Relaxed structures from a DFT study of Si on Al's site in Y3Al5O12 (Ia-3d)

They can include metastable forms and reference structures, such as a clean host or a free molecule. Learned potentials proposed many of the starting structures, and made any amorphous part.

A periodic cell (Al19O48SiY12, net moment 1 μB), relaxed in DD-RSH-CAM:
80
Lattice="6.0052 6.0052 -6.0052 6.0052 6.0052 6.0052 6.0052 -6.0052 -6.0052" pbc="T T T"
O 11.659 0.585 -10.199
Al 10.507 0.011 -9.007
Al 15.019 3.019 -8.971
O 13.253 2.427 -8.622
O 9.353 1.205 -8.415
Al 12.024 3.003 -7.493
O 8.422 3.364 -7.205
O 7.778 -0.373 -6.603
O 6.601 -4.22 -6.375
O 11.417 1.784 -6.371
O 12.58 4.214 -6.323
Al 8.999 -1.511 -5.994
Al 5.989 -0.045 -5.977
Al 12.004 -0.005 -5.996
Y 9.011 1.489 -6.017
Al 9.026 4.498 -5.998
Y 15.018 4.504 -5.986
Al 6.026 6.001 -5.979
O 6.562 1.763 -5.694
O 10.203 -0.369 -5.401
O 7.825 5.645 -5.424
O 13.787 6.363 -5.402
O 8.456 -2.681 -4.775
O 14.441 2.642 -4.78
O 9.635 3.344 -4.807
Y 6.003 -3.038 -4.493
Y 12.029 2.939 -4.503
Al 6.018 2.973 -4.519
O 6.382 -0.606 -4.21
O 12.371 0.599 -4.198
O 11.557 5.487 -4.165
O 8.653 1.182 -3.623
O 15.371 4.811 -3.598
O 9.492 7.147 -3.514
O 4.814 2.426 -3.366
O 7.277 3.554 -3.442
O 13.2 8.395 -3.343
Y 4.515 0.001 -3.016
Al 7.515 -0.012 -3.004
Y 10.507 -0.009 -2.996
Al 9.033 2.946 -3.035
Al 3.022 3.011 -2.996
Si 10.527 5.998 -3.009
Y 13.528 6.001 -3.001
Y 7.511 5.916 -2.908
O 13.206 3.606 -2.657
O 4.806 -2.432 -2.632
O 10.816 2.381 -2.647
O 9.54 4.82 -2.481
O 8.651 -1.208 -2.392
O 2.643 1.212 -2.416
O 11.551 6.52 -1.852
O 6.384 0.569 -1.802
O 5.588 5.423 -1.769
Al 12.013 2.998 -1.503
Y 6.104 3.089 -1.506
Y 12.027 9.061 -1.497
O 8.477 2.588 -1.247
O 3.556 3.378 -1.217
O 9.619 8.655 -1.188
O 4.223 -0.364 -0.596
O 10.228 0.344 -0.564
O 7.786 6.424 -0.56
O 11.438 4.192 -0.353
Al 6.004 0.03 -0.042
Y 3.013 1.499 -0.045
Al 9.018 1.486 0.008
Y 8.928 4.498 -0.04
Al 9.027 7.511 0.018
O 5.42 1.798 0.353
O 6.579 4.228 0.436
O 11.441 10.216 0.376
O 10.222 6.356 0.591
O 9.576 2.622 1.221
Al 5.988 2.986 1.516
O 8.642 4.79 2.44
O 4.791 3.587 2.663
Al 9.007 3.005 3.001
Al 7.51 6.002 3.009
O 6.37 5.408 4.217
